Relaxed structures: MgZnO2

In MgZnO2, one Zn atom in 7 was replaced by Ni, Cu or Ag. All runs used one cell of 28 atoms, in which the atoms and the lattice relaxed.

Ni substituting for Zn in MgZnO2 (R-3m), 1 in 7, spin-polarized, relaxed in LDA (VASP):
{"group": "R-3", "cell": {"a": 7.853, "c": 14.392}, "sites": [["Mg", "3b", 0, 0, 0.5], ["Mg", "18f", 0.0474, 0.8101, 0.1661], ["Ni", "3a", 0, 0, 0], ["O", "6c", 0, 0, 0.2478], ["O", "18f", 0.0475, 0.8116, 0.9153], ["O", "18f", 0.0484, 0.8097, 0.4192], ["Zn", "18f", 0.0482, 0.8093, 0.6666]]}

Cu substituting for Zn in MgZnO2 (R-3m), 1 in 7, spin-polarized, relaxed in LDA (VASP):
{"group": "R-3", "cell": {"a": 7.863, "c": 14.42}, "sites": [["Cu", "3a", 0, 0, 0], ["Mg", "3b", 0, 0, 0.5], ["Mg", "18f", 0.0482, 0.8107, 0.1661], ["O", "6c", 0, 0, 0.2478], ["O", "18f", 0.0477, 0.8095, 0.419], ["O", "18f", 0.0484, 0.8101, 0.9144], ["Zn", "18f", 0.0479, 0.8092, 0.6667]]}

Ag substituting for Zn in MgZnO2 (R-3m), 1 in 7, spin-polarized, relaxed in LDA (VASP):
{"group": "R-3", "cell": {"a": 7.924, "c": 14.55}, "sites": [["Ag", "3a", 0, 0, 0], ["Mg", "3b", 0, 0, 0.5], ["Mg", "18f", 0.052, 0.8134, 0.1657], ["O", "6c", 0, 0, 0.2465], ["O", "18f", 0.0442, 0.8083, 0.418], ["O", "18f", 0.0506, 0.8003, 0.9108], ["Zn", "18f", 0.0456, 0.8096, 0.6675]]}
